Relaxed structures: Mg2Ge

In Mg2Ge, a fraction x of the Ge atoms was replaced by Si. Every composition used one cell of 12 atoms with 4 of these sites, and the atoms and the lattice relaxed.

Mg2Ge (Fm-3m), relaxed in revTPSS (VASP):
{"group": "Fm-3m", "cell": {"a": 6.382}, "sites": [["Ge", "4a", 0, 0, 0], ["Mg", "8c", 0.25, 0.25, 0.25]]}

Mg2Ge (Fm-3m), relaxed in r2SCAN0 (VASP):
{"group": "Fm-3m", "cell": {"a": 6.34}, "sites": [["Ge", "4a", 0, 0, 0], ["Mg", "8c", 0.25, 0.25, 0.25]]}

Mg2Ge (Fm-3m), relaxed in vdW-DF (SIESTA):
{"group": "Fm-3m", "cell": {"a": 6.497}, "sites": [["Ge", "4a", 0, 0, 0], ["Mg", "8c", 0.25, 0.25, 0.25]]}

Mg8SiGe3 (Pm-3m), relaxed in WC (GPAW):
{"group": "Pm-3m", "cell": {"a": 6.361}, "sites": [["Ge", "3c", 0, 0.5, 0.5], ["Mg", "8g", 0.2494, 0.2494, 0.2494], ["Si", "1a", 0, 0, 0]]}

Mg8SiGe3 (Pm-3m), relaxed in vdW-DF (SIESTA):
{"group": "Pm-3m", "cell": {"a": 6.48}, "sites": [["Ge", "3c", 0, 0.5, 0.5], ["Mg", "8g", 0.2493, 0.2493, 0.2493], ["Si", "1a", 0, 0, 0]]}

Mg4SiGe (P4/mmm), relaxed in r2SCAN (VASP):
{"group": "P4/mmm", "cell": {"a": 4.484, "c": 6.341}, "sites": [["Ge", "1d", 0.5, 0.5, 0.5], ["Mg", "4i", 0, 0.5, 0.2493], ["Si", "1a", 0, 0, 0]]}

Mg4SiGe (P4/mmm), relaxed in WC (GPAW):
{"group": "P4/mmm", "cell": {"a": 4.489, "c": 6.351}, "sites": [["Ge", "1d", 0.5, 0.5, 0.5], ["Mg", "4i", 0, 0.5, 0.2486], ["Si", "1a", 0, 0, 0]]}

Mg4SiGe (P4/mmm), relaxed in revTPSS (VASP):
{"group": "P4/mmm", "cell": {"a": 4.497, "c": 6.362}, "sites": [["Ge", "1d", 0.5, 0.5, 0.5], ["Mg", "4i", 0, 0.5, 0.2487], ["Si", "1a", 0, 0, 0]]}

Mg4SiGe (P4/mmm), relaxed in HSE06 (VASP):
{"group": "P4/mmm", "cell": {"a": 4.49, "c": 6.35}, "sites": [["Ge", "1d", 0.5, 0.5, 0.5], ["Mg", "4i", 0, 0.5, 0.2489], ["Si", "1a", 0, 0, 0]]}

Mg4SiGe (P4/mmm), relaxed in r2SCAN0 (VASP):
{"group": "P4/mmm", "cell": {"a": 4.475, "c": 6.329}, "sites": [["Ge", "1d", 0.5, 0.5, 0.5], ["Mg", "4i", 0, 0.5, 0.2492], ["Si", "1a", 0, 0, 0]]}

Mg4SiGe (P4/mmm), relaxed in vdW-DF (SIESTA):
{"group": "P4/mmm", "cell": {"a": 4.571, "c": 6.463}, "sites": [["Ge", "1d", 0.5, 0.5, 0.5], ["Mg", "4i", 0, 0.5, 0.2486], ["Si", "1a", 0, 0, 0]]}

Mg8Si3Ge (Pm-3m), relaxed in r2SCAN (VASP):
{"group": "Pm-3m", "cell": {"a": 6.334}, "sites": [["Ge", "1a", 0, 0, 0], ["Mg", "8g", 0.2504, 0.2504, 0.2504], ["Si", "3c", 0, 0.5, 0.5]]}

Mg8Si3Ge (Pm-3m), relaxed in vdW-DF (SIESTA):
{"group": "Pm-3m", "cell": {"a": 6.448}, "sites": [["Ge", "1a", 0, 0, 0], ["Mg", "8g", 0.2507, 0.2507, 0.2507], ["Si", "3c", 0, 0.5, 0.5]]}

Mg2Si (Fm-3m), relaxed in vdW-DF (SIESTA):
{"group": "Fm-3m", "cell": {"a": 6.431}, "sites": [["Mg", "8c", 0.25, 0.25, 0.25], ["Si", "4a", 0, 0, 0]]}
